Relaxed structures: MgSiO3

In MgSiO3, one Mg atom in 8 was replaced by Li, Al or Bi. All runs used one cell of 40 atoms, in which the atoms and the lattice relaxed.

Li substituting for Mg in MgSiO3 (R-3), 1 in 8, spin-polarized, relaxed in PBEsol (VASP):
{"group": "R3", "cell": {"a": 9.48, "c": 13.614}, "sites": [["Li", "3a", 0, 0, 0.3725], ["Mg", "3a", 0, 0, 0.6404], ["Mg", "9b", 0.1672, 0.3347, 0.6924], ["Mg", "9b", 0.1717, 0.8281, 0.9744], ["O", "9b", 0.0055, 0.1899, 0.5733], ["O", "9b", 0.0066, 0.6902, 0.5745], ["O", "9b", 0.0199, 0.1634, 0.2373], ["O", "9b", 0.0223, 0.8505, 0.0922], ["O", "9b", 0.0239, 0.3517, 0.0921], ["O", "9b", 0.1474, 0.6719, 0.0937], ["O", "9b", 0.1605, 0.1429, 0.7596], ["O", "9b", 0.1726, 0.021, 0.9068], ["Si", "3a", 0, 0, 0.1599], ["Si", "3a", 0, 0, 0.843], ["Si", "9b", 0.1655, 0.8308, 0.1743], ["Si", "9b", 0.1666, 0.3334, 0.4907]]}

Al substituting for Mg in MgSiO3 (R-3), 1 in 8, relaxed in PBEsol (VASP):
{"group": "R3", "cell": {"a": 9.552, "c": 13.581}, "sites": [["Al", "3a", 0, 0, 0.3605], ["Mg", "3a", 0, 0, 0.6393], ["Mg", "9b", 0.0008, 0.5004, 0.3607], ["Mg", "9b", 0.0027, 0.5022, 0.6388], ["O", "9b", 0.006, 0.6922, 0.5715], ["O", "9b", 0.0065, 0.1917, 0.5745], ["O", "9b", 0.0173, 0.1577, 0.2437], ["O", "9b", 0.0229, 0.349, 0.094], ["O", "9b", 0.0253, 0.8509, 0.0935], ["O", "9b", 0.1573, 0.6712, 0.0903], ["O", "9b", 0.1618, 0.142, 0.7585], ["O", "9b", 0.1725, 0.0249, 0.9072], ["Si", "3a", 0, 0, 0.157], ["Si", "3a", 0, 0, 0.8419], ["Si", "9b", 0.1651, 0.3336, 0.1767], ["Si", "9b", 0.1653, 0.3339, 0.4909]]}

Bi substituting for Mg in MgSiO3 (R-3), 1 in 8, spin-polarized, relaxed in PBEsol (VASP):
{"group": "R3", "cell": {"a": 9.643, "c": 13.853}, "sites": [["Bi", "3a", 0, 0, 0.3933], ["Mg", "3a", 0, 0, 0.6355], ["Mg", "9b", 0.0024, 0.5008, 0.6371], ["Mg", "9b", 0.1657, 0.8318, 0.697], ["O", "9b", 0.0058, 0.1925, 0.5708], ["O", "9b", 0.0058, 0.6914, 0.5763], ["O", "9b", 0.012, 0.1635, 0.2323], ["O", "9b", 0.0236, 0.8558, 0.0921], ["O", "9b", 0.0293, 0.3601, 0.0901], ["O", "9b", 0.114, 0.6717, 0.0912], ["O", "9b", 0.1557, 0.1407, 0.7622], ["O", "9b", 0.1717, 0.0248, 0.9067], ["Si", "3a", 0, 0, 0.1578], ["Si", "3a", 0, 0, 0.8408], ["Si", "9b", 0.0066, 0.5041, 0.841], ["Si", "9b", 0.1692, 0.8282, 0.494]]}
